Relaxed structures: TaTi3Si4

The amount of Zr in TaTi3Si4 was varied, by putting it in place of one Ti atom (site 2 of 3) in cells of 32 and 16 atoms. In each cell the atoms and the lattice relaxed.

Zr substituting for Ti (site 2 of 3) in TaTi3Si4 (Pmmm), 8.33% Zr, relaxed in r2SCAN (VASP):
{"group": "Fmmm", "cell": {"a": 8.8, "b": 14.46, "c": 15.102}, "sites": [["Si", "16j", 0.25, 0.25, 0.1253], ["Si", "16m", 0, 0.1238, 0.1246], ["Si", "16m", 0, 0.1301, 0.3759], ["Si", "16n", 0.2321, 0, 0.1259], ["Ta", "8c", 0, 0.25, 0.25], ["Ta", "8i", 0, 0, 0.2564], ["Ti", "4a", 0, 0, 0], ["Ti", "8h", 0, 0.2491, 0], ["Ti", "16k", 0.25, 0.1255, 0.25], ["Ti", "16o", 0.2451, 0.1266, 0], ["Zr", "4b", 0, 0, 0.5]]}

Zr substituting for Ti (site 2 of 3) in TaTi3Si4 (Pmmm), 8.33% Zr, relaxed in PBEsol (VASP):
{"group": "Fmmm", "cell": {"a": 8.656, "b": 14.368, "c": 15.117}, "sites": [["Si", "16j", 0.25, 0.25, 0.1251], ["Si", "16m", 0, 0.1241, 0.1241], ["Si", "16m", 0, 0.1297, 0.3761], ["Si", "16n", 0.236, 0, 0.1258], ["Ta", "8c", 0, 0.25, 0.25], ["Ta", "8i", 0, 0, 0.2558], ["Ti", "4a", 0, 0, 0], ["Ti", "8h", 0, 0.2496, 0], ["Ti", "16k", 0.25, 0.1255, 0.25], ["Ti", "16o", 0.2453, 0.1266, 0], ["Zr", "4b", 0, 0, 0.5]]}

Zr substituting for Ti (site 2 of 3) in TaTi3Si4 (Pmmm), 16.7% Zr, relaxed in r2SCAN (VASP):
{"group": "Fmmm", "cell": {"a": 7.282, "b": 8.888, "c": 15.068}, "sites": [["Si", "16m", 0, 0.2296, 0.3735], ["Si", "16n", 0.2369, 0, 0.3742], ["Ta", "8i", 0, 0, 0.2412], ["Ti", "4b", 0, 0, 0.5], ["Ti", "8e", 0.25, 0.25, 0], ["Ti", "8f", 0.25, 0.25, 0.25], ["Zr", "4a", 0, 0, 0]]}

Zr substituting for Ti (site 2 of 3) in TaTi3Si4 (Pmmm), 16.7% Zr, relaxed in PBEsol (VASP):
{"group": "Fmmm", "cell": {"a": 7.236, "b": 8.745, "c": 15.074}, "sites": [["Si", "16m", 0, 0.2334, 0.3736], ["Si", "16n", 0.2373, 0, 0.3746], ["Ta", "8i", 0, 0, 0.2414], ["Ti", "4b", 0, 0, 0.5], ["Ti", "8e", 0.25, 0.25, 0], ["Ti", "8f", 0.25, 0.25, 0.25], ["Zr", "4a", 0, 0, 0]]}

Zr substituting for Ti (site 2 of 3) in TaTi3Si4 (Pmmm), 16.7% Zr, relaxed in PBE (CP2K):
{"group": "Fmmm", "cell": {"a": 7.289, "b": 8.983, "c": 15.112}, "sites": [["Si", "16m", 0, 0.2329, 0.3734], ["Si", "16n", 0.2378, 0, 0.3743], ["Ta", "8i", 0, 0, 0.242], ["Ti", "4b", 0, 0, 0.5], ["Ti", "8e", 0.25, 0.25, 0], ["Ti", "8f", 0.25, 0.25, 0.25], ["Zr", "4a", 0, 0, 0]]}
